Cu2ZnGa2Se3S2 (Cm)

This crystal was modelled from Cu2ZnIn2S5 (Cm) by replacing In by Ga, then replacing 60% of the S by Se in an ordered pattern.

VASP relaxed the cell in r2SCAN, with PBE PAW potentials (S, Cu, Zn, Ga_d, Se), a 500 eV cutoff, Gaussian smearing of 0.02 eV. That geometry also served for the hybrid HSE06 (VASP). A copy was also relaxed with PBEsol (VASP).

Computing times, on virtual CPUs of a shared Intel Xeon server
Method | k-points | One run
r2SCAN (VASP) | 7×5×7 | 3.7 min on 12 CPUs
PBEsol (VASP) | 7×5×7 | 5 min on 2 CPUs
rSCAN (VASP) | 7×5×7 | 6.6 min on 6 CPUs
mTASK (VASP) | 7×5×7 | 26 min on 6 CPUs
HSE06 (VASP) | 4×3×4 | 10 min on 16 CPUs
One run is the wall time to compute the 10-atom cell from scratch, at fixed geometry with those k-points, plus any analysis of its bands, orbitals and charges, which differs between methods.

The formation energy's elemental references include the S8 molecule. Optical values are for the mean permittivity over polarisations, from direct transitions, broadened by 0.1 eV or more, and lack excitons, local fields and phonons. They have a k-mesh of their own (10×8×10), which can leave them a few per cent off. For HSE06 they come from the transitions of r2SCAN, all moved by the difference between the direct gaps, which can jump by a few tenths of an eV where that gap changes its k-point or its bands. The onset of absorption is not the band gap. In tests on known crystals, it was typically 23% too low in PBEsol and 8% too low in r2SCAN, but 9% too high with the hybrid HSE06. In tests on transparent crystals, the index at 589 nm was typically 11% too high in PBEsol and 6% too high in r2SCAN, and 3 or 4% off with the hybrid HSE06.

The crystal is monoclinic (Cm). Its primitive cell in POSCAR format:
Cu2ZnGa2Se3S2
1.0
0 0 3.8868
0.007 -5.5169 0
9.6354 2.7543 -1.9434
Se S Cu Zn Ga
3 2 2 1 2
Direct
0.9004 0.6466 0.8009
0.7018 0.4434 0.4036
0.0981 0.8453 0.1961
0.4953 0.2308 0.9907
0.3022 0.036 0.6044
0.9988 0.0233 0.9976
0.8015 0.8179 0.6029
0.5915 0.5717 0.183
0.4006 0.3823 0.8011
0.2046 0.1755 0.4093

At 0 K, the machine-learned potential MACE-MPA-0 finds no imaginary vibration in a supercell of 80 atoms.

Band gap (eV): r2SCAN gives 0.61, HSE06 gives 1.47, PBEsol gives 0.27
Formation energy (eV/atom): r2SCAN gives −0.674, PBEsol gives −0.551
Volume per atom (Å³): r2SCAN gives 20.67, PBEsol gives 20.35
Onset of strong absorption (10 per μm), in eV: r2SCAN gives 2.22, HSE06 gives 2.69, PBEsol gives 1.73
Reflectance at 589 nm (%): r2SCAN gives 26.6, HSE06 gives 24.1, PBEsol gives 31.6
Refractive index at 589 nm: r2SCAN gives 3.06, HSE06 gives 2.92, PBEsol gives 3.38

In r2SCAN the gap is direct; the valence edge is mainly Cu d and S p.